Monoclinic RbH2PO3Te from first principles

RbH2PO3Te was derived from KH2PO3S (Cm) by replacing S by Te, then replacing K by Rb.

We optimised the atoms and lattice with plane-wave PBEsol in VASP, keeping the symmetry. We then ran the hybrid PBE0@PBE (GPAW) and r2SCAN (GPAW) on the result. For comparison we relaxed it with the machine-learned potential MACE-MPA-0.

Computing times, on virtual CPUs of a shared Intel Xeon server
Method | k-points | One run
PBEsol (VASP) | 5×5×4 | not given
r2SCAN (GPAW) | 5×5×4 | 3.6 min on 2 CPUs
PBE0@PBE (GPAW) | 3×3×2 | 71 s on 2 CPUs
MACE-MPA-0 | n/a | under 1 s on 1 CPU
One run is the wall time to compute the 8-atom cell from scratch, at fixed geometry with those k-points, plus any analysis of its bands, orbitals and charges, which differs between methods.

Spin-orbit coupling is left out of the properties listed below, though the crystal holds Te. The formation energy's elemental references include orthorhombic P.

The crystal is monoclinic (Cm). Its primitive cell in fractional coordinates:
a, b, c = 4.665, 4.665, 6.634 Å; α, β, γ = 101.34°, 101.34°, 87.62°
H 0.1706 0.7907 0.806
H 0.7907 0.1706 0.806
O 0.8831 0.8831 0.8592
O 0.3548 0.7408 0.7356
O 0.7408 0.3548 0.7356
P 0.6566 0.6566 0.8698
Te 0.6046 0.6046 0.2092
Rb 0.1647 0.1647 0.4366

At 0 K, PBEsol finds no imaginary vibration at the zone centre.

Property | Method and value
Band gap (eV) | PBEsol gives 2.83, PBE0@PBE gives 4.69, r2SCAN gives 3.36
Formation energy (eV/atom) | PBEsol gives −1.445, MACE-MPA-0 gives −1.500
Volume per atom (Å³) | PBEsol gives 17.35, MACE-MPA-0 gives 19.07
Mean static permittivity | PBEsol gives 6.6
Bulk modulus (GPa) | PBEsol gives 20, MACE-MPA-0 gives 18
Harmonic-mean electron mass (m_e) | PBEsol gives 0.596, r2SCAN gives 0.736
Long-wavelength refractive index | PBEsol gives 1.81
Shear modulus (GPa) | PBEsol gives 13, MACE-MPA-0 gives 9

In PBEsol the gap is nearly direct; the valence edge is mainly Te p.